Relaxed structures: Ni2AuAgSn4

One point defect at a time was put into Ni2AuAgSn4: Au-on-Ni antisite; Sn vacancy (next to 1 Ag, 2 Au and 3 Ni). The perfect cell has 32 atoms. Its lattice was held, and the atoms relaxed.

Ni2AuAgSn4 (C2/m), relaxed in r2SCAN+rVV10:
{"group": "C2/m", "cell": {"a": 12.821, "b": 4.089, "c": 7.087, "beta": 123.55}, "sites": [["Ag", "2a", 0, 0, 0], ["Au", "2d", 0, 0.5, 0.5], ["Ni", "4i", 0.249, 0, 0.2484], ["Sn", "4i", 0.1457, 0, 0.8113], ["Sn", "4i", 0.1476, 0.5, 0.3157]]}

A neutral Au-on-Ni antisite in Ni2AuAgSn4 (C2/m), 32-atom cell, relaxed in r2SCAN:
32
Lattice="-3.9737 -4.1082 5.9119 -3.9737 4.1082 5.9119 -8.911 4.1082 -5.9916" pbc="T T T"
Ag -8.917 4.108 -5.931
Au -10.853 2.085 -3.04
Au -10.853 6.131 -3.04
Ni -8.664 2.046 -1.526
Sn -10.236 4.108 -1.175
Sn -3.911 1.955 -1.14
Ag -6.48 2.105 -0.041
Ag -12.824 4.108 -0.035
Sn -9.088 2.055 1.049
Sn -2.637 0 1.107
Ni -10.669 0 1.4
Ni -4.227 2.052 1.445
Ni -10.658 4.108 1.42
Sn -5.799 0 1.685
Sn -12.214 2.053 1.817
Sn -5.798 4.108 1.844
Sn -12.214 6.163 1.817
Au -8.492 0 2.881
Au -8.432 4.108 2.865
Sn -4.518 -2.171 4.017
Sn -11.087 0 3.979
Sn -4.518 2.171 4.017
Sn -11.065 4.108 4.001
Au -6.169 0 4.425
Ni -12.638 2.062 4.386
Ni -6.196 4.108 4.431
Sn -14.229 4.108 4.734
Sn -7.885 2.153 4.772
Ag -10.454 2.003 5.871
Sn -13.062 2.053 6.961
Sn -6.62 0 7.155
Ni -8.2 2.056 7.357

A neutral Au-on-Ni antisite in Ni2AuAgSn4 (C2/m), 32-atom cell, relaxed in PBEsol:
32
Lattice="-3.9499 -4.0901 5.8726 -3.9499 4.0901 5.8726 -8.8343 4.0901 -5.9361" pbc="T T T"
Ag -8.845 4.09 -5.871
Au -10.765 2.082 -3.007
Au -10.765 6.099 -3.007
Ni -8.597 2.035 -1.508
Sn -10.167 4.09 -1.156
Sn -3.892 1.95 -1.133
Ag -6.429 2.101 -0.031
Ag -12.728 4.09 -0.022
Sn -2.609 0 1.105
Sn -9.006 2.044 1.057
Ni -10.586 0 1.403
Ni -4.193 2.043 1.444
Ni -10.574 4.09 1.426
Sn -5.771 0 1.662
Sn -12.131 2.047 1.802
Sn -5.761 4.09 1.825
Sn -12.131 6.134 1.802
Au -8.428 0 2.873
Au -8.365 4.09 2.851
Sn -4.476 -2.159 4.013
Sn -10.998 0 3.975
Sn -4.476 2.159 4.013
Sn -10.968 4.09 4.004
Au -6.128 0 4.393
Ni -12.547 2.055 4.365
Ni -6.156 4.09 4.403
Sn -7.842 2.14 4.74
Sn -14.142 4.09 4.706
Ag -10.379 1.989 5.841
Sn -12.956 2.046 6.93
Sn -6.56 0 7.112
Ni -8.143 2.047 7.317

A neutral Au-on-Ni antisite in Ni2AuAgSn4 (C2/m), 32-atom cell, relaxed in r2SCAN+rVV10:
32
Lattice="-3.9536 -4.0889 5.8812 -3.9536 4.0889 5.8812 -8.8672 4.0889 -5.9614" pbc="T T T"
Ag -8.875 4.089 -5.899
Au -10.8 2.077 -3.026
Au -10.8 6.101 -3.026
Ni -8.622 2.035 -1.52
Sn -10.188 4.089 -1.171
Sn -3.895 1.948 -1.137
Ag -6.448 2.098 -0.04
Ag -12.762 4.089 -0.036
Sn -9.04 2.045 1.044
Sn -2.623 0 1.102
Ni -10.616 0 1.391
Ni -4.206 2.043 1.439
Ni -10.604 4.089 1.412
Sn -5.777 0 1.671
Sn -12.157 2.044 1.802
Sn -5.771 4.089 1.832
Sn -12.157 6.134 1.802
Au -8.388 4.089 2.849
Au -8.449 0 2.867
Sn -4.491 -2.159 4.004
Sn -11.029 0 3.961
Sn -4.491 2.159 4.004
Sn -11.004 4.089 3.986
Au -6.138 0 4.4
Ni -12.575 2.053 4.362
Ni -6.166 4.089 4.408
Sn -7.849 2.141 4.744
Sn -14.164 4.089 4.705
Ag -10.401 1.991 5.841
Sn -12.993 2.044 6.925
Sn -6.581 0 7.117
Ni -8.159 2.046 7.32

A neutral Sn vacancy (next to 1 Ag, 2 Au and 3 Ni) in Ni2AuAgSn4 (C2/m), 32-atom cell, relaxed in r2SCAN:
31
Lattice="-3.9737 -4.1082 5.9119 -3.9737 4.1082 5.9119 -8.911 4.1082 -5.9916" pbc="T T T"
Ni -8.643 2.054 -1.672
Sn -3.781 2.054 -1.085
Sn -10.185 4.064 -1.12
Ag -6.544 2.054 -0.005
Sn -2.649 0.009 1.116
Ni -10.676 -0.06 1.421
Ni -10.676 4.168 1.421
Ni -4.247 2.054 1.474
Sn -12.284 6.162 1.711
Sn -5.837 0.007 1.84
Sn -12.112 2.054 1.821
Sn -5.837 4.101 1.84
Au -8.456 -0.022 2.913
Au -14.832 2.054 2.906
Au -8.456 4.13 2.913
Au -2.016 -2.054 2.965
Sn -4.661 -2.054 3.991
Sn -11.039 -0.014 3.998
Sn -4.598 2.054 4.045
Sn -11.039 4.122 3.998
Ni -6.2 0.013 4.429
Ni -12.63 2.054 4.375
Ni -6.2 4.095 4.429
Sn -7.802 2.054 4.728
Sn -14.159 4.152 4.792
Ag -3.97 -4.055 5.893
Ag -3.97 -0.053 5.893
Ag -10.412 2.054 5.858
Sn -6.623 -0.009 7.028
Sn -13.015 2.054 6.98
Ni -8.212 2.054 7.34

A neutral Sn vacancy (next to 1 Ag, 2 Au and 3 Ni) in Ni2AuAgSn4 (C2/m), 32-atom cell, relaxed in PBEsol:
31
Lattice="-3.9499 -4.0901 5.8726 -3.9499 4.0901 5.8726 -8.8343 4.0901 -5.9361" pbc="T T T"
Ni -8.572 2.045 -1.642
Sn -3.787 2.045 -1.093
Sn -10.118 4.046 -1.102
Ag -6.499 2.045 0.015
Sn -2.608 0.01 1.116
Ni -10.594 -0.062 1.431
Ni -10.594 4.152 1.431
Ni -4.209 2.045 1.471
Sn -12.21 6.135 1.7
Sn -5.8 0.006 1.816
Sn -12.028 2.045 1.807
Sn -5.8 4.084 1.816
Au -2.007 -2.045 2.95
Au -8.39 -0.006 2.889
Au -14.719 2.045 2.901
Au -8.39 4.096 2.889
Sn -4.621 -2.045 3.983
Sn -10.944 -0.016 4.002
Sn -4.553 2.045 4.04
Sn -10.944 4.106 4.002
Ni -6.161 0.013 4.4
Ni -12.536 2.045 4.357
Ni -6.161 4.077 4.4
Sn -7.761 2.045 4.693
Sn -14.068 4.134 4.77
Ag -10.336 2.045 5.828
Ag -3.945 -4.034 5.853
Ag -3.945 -0.056 5.853
Sn -6.558 -0.01 6.989
Sn -12.909 2.045 6.951
Ni -8.15 2.045 7.295

A neutral Sn vacancy (next to 1 Ag, 2 Au and 3 Ni) in Ni2AuAgSn4 (C2/m), 32-atom cell, relaxed in r2SCAN+rVV10:
31
Lattice="-3.9536 -4.0889 5.8812 -3.9536 4.0889 5.8812 -8.8672 4.0889 -5.9614" pbc="T T T"
Ni -8.601 2.044 -1.657
Sn -3.784 2.044 -1.09
Sn -10.14 4.044 -1.118
Ag -6.535 2.044 0.015
Sn -2.629 0.011 1.111
Ni -10.618 -0.053 1.413
Ni -10.618 4.142 1.413
Ni -4.225 2.044 1.465
Sn -12.223 6.133 1.7
Sn -5.808 0.007 1.827
Sn -12.055 2.044 1.806
Sn -5.808 4.082 1.827
Au -2.006 -2.044 2.948
Au -8.41 -0.007 2.887
Au -14.757 2.044 2.889
Au -8.41 4.096 2.887
Sn -4.636 -2.044 3.975
Sn -10.977 -0.015 3.984
Sn -4.569 2.044 4.031
Sn -10.977 4.104 3.984
Ni -6.171 0.011 4.407
Ni -12.566 2.044 4.351
Ni -6.171 4.077 4.407
Sn -7.766 2.044 4.7
Sn -14.093 4.133 4.763
Ag -10.358 2.044 5.828
Ag -3.949 -4.036 5.863
Ag -3.949 -0.053 5.863
Sn -12.944 2.044 6.945
Sn -6.583 -0.011 6.992
Ni -8.168 2.044 7.301
